Computed properties of IrNi5 (Amm2)

The starting structure is a calculated one from the Alexandria database (agm003197647).

How was it computed?
Our DFT code relaxed the cell in r2SCAN, with our DFT code's soft PAW datasets, plane waves to 500 eV, Gaussian smearing of 0.1 eV. That geometry also served for the hybrid HSE06 (our DFT code). A copy was also relaxed with PBEsol (our DFT code).

Computing times, on virtual CPUs of a shared AMD EPYC server
Method | k-points | One run
r2SCAN (our DFT code) | 14×9×14 | 2.6 min on 4 CPUs
r2SCAN (VASP) | 14×9×14 | not given
PBEsol (our DFT code) | 14×9×14 | 95 s on 2 CPUs
v2-sregTM (VASP) | 14×9×14 | not given
r2SCAN (our DFT code, second run) | 14×9×14 | 2.5 min on 2 CPUs
HSE06 (our DFT code) | 13×9×13 | 3 min on 16 CPUs
PBEsol+DMFT (w2dynamics) | 14×8×14 | not given
One run is the wall time to compute the 6-atom cell from scratch, at fixed geometry with those k-points, plus any analysis of its bands, orbitals and charges, which differs between methods. DMFT's k-points and times are for primitive cells, which can have fewer atoms, and one run covers its bands and all the iterations of its loop.

r2SCAN tends to overstate a metal's moments. HSE06 tends to make a metal's bands too wide and its moments too large, so a GGA is often nearer to measurement. Bulk IrNi5 was computed with parallel spins. At its relaxed geometry under PBEsol, the lower of two antiparallel starts ends within 15 meV per magnetic atom, so the true order is left open. That test may not hold for r2SCAN, which finds much larger moments.

Where are the atoms?
data_IrNi5
_symmetry_space_group_name_H-M 'Amm2'
_symmetry_Int_Tables_number 38
_cell_length_a 4.106
_cell_length_b 2.554
_cell_length_c 12.985
_cell_angle_alpha 90
_cell_angle_beta 90
_cell_angle_gamma 90
loop_
_atom_site_label
_atom_site_fract_x
_atom_site_fract_y
_atom_site_fract_z
Ni1 0 0 0.9996
Ni2 0 0 0.6751
Ni3 0 0 0.3399
Ni4 0.5 0 0.7837
Ni5 0.5 0 0.445
Ir1 0.5 0 0.1148

What is known of its stability?
At 0 K, PBEsol finds no imaginary vibration at the zone centre. In r2SCAN it is unstable against its elements.

What does the calculation predict?
Property | r2SCAN | HSE06 | PBEsol
Formation energy (eV/atom) | 0.054 | n/a | 0.054
Spin moment per atom (μB) | 0.76 | 0.90 | 0.61
Volume per atom (Å³) | 11.35 | n/a | 11.18
Bulk modulus (GPa) | n/a | n/a | 245

It has no band gap in r2SCAN, and the states at the Fermi level are mainly Ni d. It has none in HSE06 either. Dynamical mean-field theory (PBEsol+DMFT in w2dynamics; U = 8.5 eV and J = 0.93 eV on Ni d) describes the paramagnet at 600 K. Such results depend on U and J. The paramagnet is a Fermi liquid. It has a mass enhancement of 2.0 and no large unscreened d moment.